Relaxed structures: TiTaRe3

Biaxial strain was applied to TiTaRe3 in the (001) plane. Positive strain is tensile. Indices refer to the conventional cell of the ordered crystal (Fmm2). The atoms and the rest of the lattice relaxed, so that the only stress is the imposed one.

TiTaRe3 (Fmm2), -1.2% biaxial strain in the (001) plane, relaxed in r2SCAN (VASP):
{"group": "Fmm2", "cell": {"a": 3.088, "b": 4.466, "c": 22.12}, "sites": [["Re", "4a", 0, 0, 0.2013], ["Re", "4a", 0, 0, 0.3975], ["Re", "4a", 0, 0, 0.6024], ["Ta", "4a", 0, 0, 0.9997], ["Ti", "4a", 0, 0, 0.799]]}

TiTaRe3 (Fmm2), -1.2% biaxial strain in the (001) plane, relaxed in PBEsol (VASP):
{"group": "Fmm2", "cell": {"a": 3.065, "b": 4.44, "c": 22.041}, "sites": [["Re", "4a", 0, 0, 0.2016], ["Re", "4a", 0, 0, 0.3972], ["Re", "4a", 0, 0, 0.6025], ["Ta", "4a", 0, 0, 0.9996], ["Ti", "4a", 0, 0, 0.7991]]}

TiTaRe3 (Fmm2), -2.4% biaxial strain in the (001) plane, relaxed in r2SCAN (VASP):
{"group": "Fmm2", "cell": {"a": 3.05, "b": 4.411, "c": 22.365}, "sites": [["Re", "4a", 0, 0, 0.2014], ["Re", "4a", 0, 0, 0.3973], ["Re", "4a", 0, 0, 0.6025], ["Ta", "4a", 0, 0, 0.9997], ["Ti", "4a", 0, 0, 0.799]]}

TiTaRe3 (Fmm2), -2.4% biaxial strain in the (001) plane, relaxed in PBEsol (VASP):
{"group": "Fmm2", "cell": {"a": 3.028, "b": 4.386, "c": 22.284}, "sites": [["Re", "4a", 0, 0, 0.2017], ["Re", "4a", 0, 0, 0.397], ["Re", "4a", 0, 0, 0.6026], ["Ta", "4a", 0, 0, 0.9996], ["Ti", "4a", 0, 0, 0.7991]]}

TiTaRe3 (Fmm2), -3.6% biaxial strain in the (001) plane, relaxed in r2SCAN (VASP):
{"group": "Fmm2", "cell": {"a": 3.013, "b": 4.357, "c": 22.612}, "sites": [["Re", "4a", 0, 0, 0.2015], ["Re", "4a", 0, 0, 0.3972], ["Re", "4a", 0, 0, 0.6026], ["Ta", "4a", 0, 0, 0.9997], ["Ti", "4a", 0, 0, 0.799]]}

TiTaRe3 (Fmm2), -3.6% biaxial strain in the (001) plane, relaxed in PBEsol (VASP):
{"group": "Fmm2", "cell": {"a": 2.991, "b": 4.333, "c": 22.53}, "sites": [["Re", "4a", 0, 0, 0.2018], ["Re", "4a", 0, 0, 0.3969], ["Re", "4a", 0, 0, 0.6026], ["Ta", "4a", 0, 0, 0.9996], ["Ti", "4a", 0, 0, 0.799]]}

TiTaRe3 (Fmm2), -3.6% biaxial strain in the (001) plane, other dimensions held, relaxed in r2SCAN (VASP):
{"group": "Fmm2", "cell": {"a": 3.013, "b": 4.357, "c": 21.889}, "sites": [["Re", "4a", 0, 0, 0.2019], ["Re", "4a", 0, 0, 0.397], ["Re", "4a", 0, 0, 0.6025], ["Ta", "4a", 0, 0, 0.9995], ["Ti", "4a", 0, 0, 0.7992]]}

TiTaRe3 (Fmm2), -3.6% biaxial strain in the (001) plane, other dimensions held, relaxed in PBEsol (VASP):
{"group": "Fmm2", "cell": {"a": 2.991, "b": 4.333, "c": 21.803}, "sites": [["Re", "4a", 0, 0, 0.2023], ["Re", "4a", 0, 0, 0.3966], ["Re", "4a", 0, 0, 0.6025], ["Ta", "4a", 0, 0, 0.9994], ["Ti", "4a", 0, 0, 0.7992]]}
